Computed properties of CdTaO3 (Pm-3m)

CdTaO3 was derived from HgTaO3 (R-3c; itself made from AgTaO3 by substitution) by replacing Hg by Cd.

We optimised the atoms and lattice with plane-wave PBE in VASP, keeping the symmetry. For comparison we relaxed it with the machine-learned potential SevenNet-0, SCAN (VASP) and PBEsol (GPAW).

Computing times, on virtual CPUs of a shared server
Method | k-points | One run
PBE (VASP) | 9×9×9 | not given
PBEsol (GPAW) | 9×9×9 | 69 s on 2 CPUs
SCAN (VASP) | 9×9×9 | not given
SevenNet-0 | n/a | under 1 s on 1 CPU
One run is the wall time to compute the 5-atom cell from scratch, at fixed geometry with those k-points, plus any analysis of its bands, orbitals and charges, which differs between methods.

The density of states is a broadened average over interpolated bands, and can be 20% or more from the value at the Fermi level itself.

The crystal is cubic, Pm-3m (No. 221), with a = 4.028 Å. Its sites are O 3d (0, 0, 1/2); Ta 1a (0, 0, 0); Cd 1b (1/2, 1/2, 1/2).

Property | Method and value
Formation energy (eV/atom) | PBE gives −1.991, SevenNet-0 gives −2.021, SCAN gives −2.188, PBEsol gives −2.000
Volume per atom (Å³) | PBE gives 13.08, SevenNet-0 gives 12.98, SCAN gives 12.64, PBEsol gives 12.68
Bulk modulus (GPa) | PBE gives 196, SevenNet-0 gives 173
Density of states at E_F (states/eV per atom) | PBE gives 0.39, SCAN gives 0.38, PBEsol gives 0.37
Shear modulus (GPa) | PBE gives 59, SevenNet-0 gives 47
Debye temperature from elasticity (K) | PBE gives 372, SevenNet-0 gives 331
Highest phonon at Γ (cm⁻¹) | PBE gives 517, SevenNet-0 gives 491

It has no band gap in PBE, and the states at the Fermi level are mainly Ta d and Cd s.

At 0 K, PBE finds no imaginary vibration at the zone centre, though SevenNet-0 finds it unstable, with imaginary vibration at the zone centre (down to 103i cm⁻¹).